Tetragonal AgCuZnAl from first principles

AgCuZnAl was derived from PdCuZnAl (P4mm) by replacing Pd by Ag.

Structure relaxed by r2SCAN in our DFT code. Relaxed separately: PBEsol (our DFT code).

Computing times, on virtual CPUs of a shared AMD EPYC server
Method | k-points | One run
r2SCAN (our DFT code) | 13×13×7 | 51 s on 1 CPU
PBEsol (our DFT code) | 13×13×7 | 37 s on 1 CPU
MS-PBEl (VASP) | 13×13×7 | not given
SCAN (VASP) | 13×13×7 | not given
HSE06 (our DFT code) | 11×11×6 | 59 s on 4 CPUs
HISS+SOC (our DFT code) | 11×11×6 | 3 min on 12 CPUs
One run is the wall time to compute the 4-atom cell from scratch, at fixed geometry with those k-points, plus any analysis of its bands, orbitals and charges, which differs between methods.

The plasma energy is the unscreened one, from the bands' slopes on the Fermi surface, which was sampled on a fine grid of its own, and not on the k-mesh. It is not the plasmon's energy, which is shifted by transitions between bands. Among metals that have been measured, Drude fits to optical data mostly come within 10% of such values for simple and noble metals. They are up to about 40% lower for transition metals and their compounds, and lower still for strongly correlated ones. The mean over directions is a root mean square. The product ρλ of resistivity and mean free path follows from the Fermi surface alone, which was sampled on a fine grid of its own, and not on the k-mesh. It assumes one mean free path λ for all electrons, and gives neither ρ nor λ by itself. The smaller it is, the less resistivity a thin film's or wire's surfaces add. As a guide to real films it is rough: among metals that have been measured, fits to resistivity against thickness match it for some, and are larger for most, at times tenfold. The mean over directions is a harmonic one.

data_AgCuZnAl
_symmetry_space_group_name_H-M 'P4mm'
_symmetry_Int_Tables_number 99
_cell_length_a 2.996
_cell_length_b 2.996
_cell_length_c 6.32
_cell_angle_alpha 90
_cell_angle_beta 90
_cell_angle_gamma 90
loop_
_atom_site_label
_atom_site_fract_x
_atom_site_fract_y
_atom_site_fract_z
Al1 0.5 0.5 0.2655
Cu1 0 0 0.4898
Zn1 0.5 0.5 0.7116
Ag1 0 0 0.9861

At 0 K, PBEsol finds an imaginary vibration in a supercell of 128 atoms, which may only come from too few k-points.

Property | r2SCAN | PBEsol
Formation energy (eV/atom) | −0.095 | −0.117
Volume per atom (Å³) | 14.18 | 14.00
Drude plasma energy (mean over directions), in eV | 7.40 | 7.36
Resistivity times mean free path, ρλ (mean over directions), in 10⁻¹⁶ Ω m² | 11.86 | 11.53

It has no band gap in r2SCAN. It has none in HSE06 or HISS+SOC either.